Relaxed structures: Ta3NbNi2

In Ta3NbNi2, every Ta atom was replaced by Ti, V or Hf. Each began in the structure of Ta3NbNi2, and the atoms and the lattice relaxed within its symmetry.

Ta3NbNi2 (Fmm2), relaxed in LDA (VASP):
{"group": "Fmm2", "cell": {"a": 4.776, "b": 8.706, "c": 8.623}, "sites": [["Nb", "4a", 0, 0, 0.1576], ["Ni", "8b", 0.25, 0.25, 0.2504], ["Ta", "4a", 0, 0, 0.8409], ["Ta", "8c", 0, 0.1588, 0.5004]]}

Ta3NbNi2 (Fmm2), relaxed in OFR2 (VASP):
{"group": "Fmm2", "cell": {"a": 4.821, "b": 8.755, "c": 8.689}, "sites": [["Nb", "4a", 0, 0, 0.158], ["Ni", "8b", 0.25, 0.25, 0.2501], ["Ta", "4a", 0, 0, 0.8413], ["Ta", "8c", 0, 0.1589, 0.5002]]}

Ta3NbNi2 (Fmm2), relaxed in r2SCAN+rVV10 (our DFT code):
{"group": "Fmm2", "cell": {"a": 4.832, "b": 8.771, "c": 8.696}, "sites": [["Nb", "4a", 0, 0, 0.1581], ["Ni", "8b", 0.25, 0.25, 0.2502], ["Ta", "4a", 0, 0, 0.8411], ["Ta", "8c", 0, 0.1591, 0.5002]]}

Ta3NbNi2 (Fmm2), relaxed in HSE06 (our DFT code):
{"group": "Fmm2", "cell": {"a": 4.845, "b": 8.788, "c": 8.703}, "sites": [["Nb", "4a", 0, 0, 0.1583], ["Ni", "8b", 0.25, 0.25, 0.25], ["Ta", "4a", 0, 0, 0.8411], ["Ta", "8c", 0, 0.1592, 0.5003]]}

Ti3NbNi2 (Fmm2), relaxed in PBEsol (our DFT code):
{"group": "Fmm2", "cell": {"a": 4.83, "b": 8.836, "c": 8.158}, "sites": [["Nb", "4a", 0, 0, 0.659], ["Ni", "8b", 0.25, 0.25, 0.2515], ["Ti", "4a", 0, 0, 0.3378], ["Ti", "8c", 0, 0.1549, 0.0001]]}

Ti3NbNi2 (Fmm2), relaxed in r2SCAN+rVV10 (our DFT code):
{"group": "Fmm2", "cell": {"a": 4.868, "b": 8.918, "c": 8.13}, "sites": [["Nb", "4a", 0, 0, 0.6596], ["Ni", "8b", 0.25, 0.25, 0.2515], ["Ti", "4a", 0, 0, 0.3375], ["Ti", "8c", 0, 0.1547, 0]]}

Ti3NbNi2 (Fmm2), relaxed in HSE06 (our DFT code):
{"group": "Fmm2", "cell": {"a": 4.901, "b": 9.104, "c": 7.915}, "sites": [["Nb", "4a", 0, 0, 0.6612], ["Ni", "8b", 0.25, 0.25, 0.2504], ["Ti", "4a", 0, 0, 0.3404], ["Ti", "8c", 0, 0.152, 0.9988]]}

NbV3Ni2 (Fmm2), relaxed in PBEsol (our DFT code):
{"group": "Fmm2", "cell": {"a": 4.638, "b": 8.335, "c": 8.151}, "sites": [["Nb", "4a", 0, 0, 0.1499], ["Ni", "8b", 0.25, 0.25, 0.2537], ["V", "4a", 0, 0, 0.8397], ["V", "8c", 0, 0.1543, 0.5016]]}

NbV3Ni2 (Fmm2), relaxed in r2SCAN+rVV10 (our DFT code):
{"group": "Fmm2", "cell": {"a": 4.656, "b": 8.348, "c": 8.181}, "sites": [["Nb", "4a", 0, 0, 0.1499], ["Ni", "8b", 0.25, 0.25, 0.254], ["V", "4a", 0, 0, 0.8393], ["V", "8c", 0, 0.1548, 0.5014]]}

NbV3Ni2 (Fmm2), relaxed in HSE06 (our DFT code):
{"group": "Fmm2", "cell": {"a": 4.72, "b": 8.229, "c": 8.159}, "sites": [["Nb", "4a", 0, 0, 0.6435], ["Ni", "8b", 0.25, 0.25, 0.2576], ["V", "4a", 0, 0, 0.332], ["V", "8c", 0, 0.1479, 0.0046]]}

Hf3NbNi2 (Fmm2), relaxed in PBEsol (our DFT code) (doubtful: two programs disagree under PBEsol):
{"group": "Fmm2", "cell": {"a": 5.023, "b": 9.146, "c": 8.708}, "sites": [["Hf", "4a", 0, 0, 0.8387], ["Hf", "8c", 0, 0.1591, 0.4997], ["Nb", "4a", 0, 0, 0.1634], ["Ni", "8b", 0.25, 0.25, 0.2492]]}

Hf3NbNi2 (Fmm2), relaxed in LDA (VASP):
{"group": "Fmm2", "cell": {"a": 4.965, "b": 9.083, "c": 8.602}, "sites": [["Hf", "4a", 0, 0, 0.8383], ["Hf", "8c", 0, 0.1591, 0.5], ["Nb", "4a", 0, 0, 0.1621], ["Ni", "8b", 0.25, 0.25, 0.2498]]}

Hf3NbNi2 (Fmm2), relaxed in OFR2 (VASP):
{"group": "Fmm2", "cell": {"a": 5.046, "b": 9.181, "c": 8.656}, "sites": [["Hf", "4a", 0, 0, 0.3387], ["Hf", "8c", 0, 0.1589, 0.9994], ["Nb", "4a", 0, 0, 0.6639], ["Ni", "8b", 0.25, 0.25, 0.2493]]}

Hf3NbNi2 (Fmm2), relaxed in r2SCAN+rVV10 (our DFT code):
{"group": "Fmm2", "cell": {"a": 5.068, "b": 9.219, "c": 8.678}, "sites": [["Hf", "4a", 0, 0, 0.3388], ["Hf", "8c", 0, 0.1589, 0.9993], ["Nb", "4a", 0, 0, 0.6645], ["Ni", "8b", 0.25, 0.25, 0.2491]]}

Hf3NbNi2 (Fmm2), relaxed in HSE06 (our DFT code):
{"group": "Fmm2", "cell": {"a": 5.103, "b": 9.487, "c": 8.516}, "sites": [["Hf", "4a", 0, 0, 0.3403], ["Hf", "8c", 0, 0.156, 0.998], ["Nb", "4a", 0, 0, 0.6671], ["Ni", "8b", 0.25, 0.25, 0.2483]]}

NbV3Ni2 (Fmm2), held on the lattice of Ta3NbNi2, relaxed in r2SCAN (our DFT code):
{"group": "Fmm2", "cell": {"a": 4.846, "b": 8.795, "c": 8.72}, "sites": [["Nb", "4a", 0, 0, 0.1528], ["Ni", "8b", 0.25, 0.25, 0.253], ["V", "4a", 0, 0, 0.8388], ["V", "8c", 0, 0.1574, 0.5012]]}

NbV3Ni2 (Fmm2), held on the lattice of Ta3NbNi2, relaxed in PBEsol (our DFT code):
{"group": "Fmm2", "cell": {"a": 4.811, "b": 8.75, "c": 8.68}, "sites": [["Nb", "4a", 0, 0, 0.1527], ["Ni", "8b", 0.25, 0.25, 0.2526], ["V", "4a", 0, 0, 0.8392], ["V", "8c", 0, 0.1574, 0.5014]]}

NbV3Ni2 (Fmm2), held on the lattice of Ta3NbNi2, relaxed in r2SCAN+rVV10 (our DFT code):
{"group": "Fmm2", "cell": {"a": 4.832, "b": 8.771, "c": 8.695}, "sites": [["Nb", "4a", 0, 0, 0.1528], ["Ni", "8b", 0.25, 0.25, 0.253], ["V", "4a", 0, 0, 0.8388], ["V", "8c", 0, 0.1574, 0.5012]]}

NbV3Ni2 (Fmm2), held on the lattice of Ta3NbNi2, relaxed in HSE06 (our DFT code):
{"group": "Fmm2", "cell": {"a": 4.845, "b": 8.788, "c": 8.704}, "sites": [["Nb", "4a", 0, 0, 0.1441], ["Ni", "8b", 0.25, 0.25, 0.2572], ["V", "4a", 0, 0, 0.82], ["V", "8c", 0, 0.1311, 0.5108]]}
